CoNiSb6 (C2/m)

The starting structure is Materials Project mp-1226120.

Method
VASP relaxed the atoms and the lattice in PBE, with PBE PAW potentials (Co, Ni_pv, Sb), a 520 eV cutoff, Gaussian smearing of 0.1 eV and 4×4×4 k-points along the computed cell's own vectors. The spins are collinear and spin–orbit coupling is left out, so no moment has an orbital part. An atom's moment is the part within a sphere round it, so the atoms' moments needn't add up to the cell's.

Computing times, on virtual CPUs of a shared Intel Xeon server
Method | k-points | Work | Runs | Total CPU time
PBE (VASP) | 4×4×4 | 1 cell of 16 atoms, relaxed | 4 | 2.4 h
A total includes any relaxation, mostly from another method's geometry, and further runs for band edges, spin states, other properties or references, whose cells and meshes can differ.

The PBE formation energy is against the pure elements, each relaxed by the same method, and has no fitted corrections. In a test on known compounds, such values lay typically 0.05 eV per atom from measured enthalpies, and over 0.18 in one case of ten. It doesn't show whether the crystal is stable against other compounds.

Structure
The crystal is monoclinic (C2/m). Its 16-atom cell in extended XYZ format, in Å:
16
Lattice="6.4727 -4.5861 -0.0004 6.4727 4.5861 -0.0004 -6.4688 0 6.5041" pbc="T T T"
Co 0.002 2.293 3.252
Co 0.002 -2.293 3.252
Ni 3.236 -2.293 0
Ni 3.236 2.293 0
Sb 5.356 0 3.309
Sb 1.121 0 3.195
Sb 3.252 0 5.342
Sb 3.225 0 1.161
Sb 4.322 -3.123 2.196
Sb 2.154 3.123 4.307
Sb 4.322 3.123 2.196
Sb 2.154 -3.123 4.307
Sb 7.486 1.513 1.057
Sb -1.01 -1.513 5.446
Sb -1.01 1.513 5.446
Sb 7.486 -1.513 1.057

Spin moments in μB, in the same order of atoms:
PBE: 0.00 0.00 0.00 0.00 0.00 0.00 0.00 0.00 0.00 0.00 0.00 0.00 0.00 0.00 0.00 0.00

Results
Property | Method and value
Net spin moment of the 16-atom cell | PBE gives 0.00 μB
Formation energy | PBE gives −0.163 eV/atom
Volume | PBE gives 24.13 Å³ per atom

In PBE the state given has no atom with a moment of 0.1 μB or more, and no gap or one of under 0.1 eV. Its spins started with sizes of 2.5 μB on Co and 1.5 μB on Ni. The crystal was first relaxed from a start with parallel spins, and two other patterns of signs were then tried at that geometry. Both ended with much the same moments as the first. An order that wasn't tried may lie lower. The relaxation kept the symmetry of the atoms and their starting spins. Any distortions of under 0.02 Å were then averaged out.